Orthorhombic Ce2Mn3FeGe4 from first principles

This crystal was modelled from CeFe2Ge2 (I4/mmm) by replacing 75% of the Fe by Mn in an ordered pattern.

Structure relaxed by PBEsol in the program VASP. Relaxed separately: the machine-learned potential PET-OMat-S.

Computing times, on virtual CPUs of a shared Intel Xeon server
Method | k-points | One run
PBEsol (VASP) | 6×6×5 | 2.4 min on 16 CPUs
PET-OMat-S | n/a | under 1 s on 1 CPU
One run is the wall time to compute the 10-atom cell from scratch, at fixed geometry with those k-points, plus any analysis of its bands, orbitals and charges, which differs between methods.

The formation energy's elemental references include antiferromagnetic fcc Mn. The density of states is a broadened average over interpolated bands, and can be 20% or more from the value at the Fermi level itself. The spins were started parallel, and another order may lie lower.

Property | Method and value
Formation energy (eV/atom) | PBEsol gives −0.453, PET-OMat-S gives −0.468
Spin moment per atom (μB) | PBEsol gives 0.69
Volume per atom (Å³) | PBEsol gives 16.39, PET-OMat-S gives 17.21
Bulk modulus (GPa) | PET-OMat-S gives 100
Density of states within 0.4 eV of E_F (states/eV per atom) | PBEsol gives 2.19

It has no band gap in PBEsol, and the states at the Fermi level are mainly Ce f.

At 0 K, PET-OMat-S finds no imaginary vibration in a supercell of 80 atoms.

data_Ce2Mn3FeGe4
_symmetry_space_group_name_H-M 'C222'
_symmetry_Int_Tables_number 21
_cell_length_a 5.557
_cell_length_b 10.614
_cell_length_c 5.557
_cell_angle_alpha 90
_cell_angle_beta 90
_cell_angle_gamma 90
loop_
_atom_site_label
_atom_site_fract_x
_atom_site_fract_y
_atom_site_fract_z
Mn1 0 0.5 0
Mn2 0 0 0.5
Mn3 0 0 0
Fe1 0 0.5 0.5
Ge1 0.251 0.1279 0.2519
Ce1 0.25 0.75 0.2486